Relaxed structures: Y4CdAs4S

In Y4CdAs4S, every Y atom was replaced by Sc or In. Each began in the structure of Y4CdAs4S, and the atoms and the lattice relaxed within its symmetry.

In4CdAs4S (R3m), held on the lattice of Y4CdAs4S, relaxed in PBE (VASP):
{"group": "R3m", "cell": {"a": 4.518, "c": 55.281}, "sites": [["As", "3a", 0, 0, 0.0491], ["As", "3a", 0, 0, 0.2514], ["As", "3a", 0, 0, 0.4498], ["As", "3a", 0, 0, 0.8506], ["Cd", "3a", 0, 0, 0.9995], ["In", "3a", 0, 0, 0.2008], ["In", "3a", 0, 0, 0.3991], ["In", "3a", 0, 0, 0.6013], ["In", "3a", 0, 0, 0.7999], ["S", "3a", 0, 0, 0.6486]]}
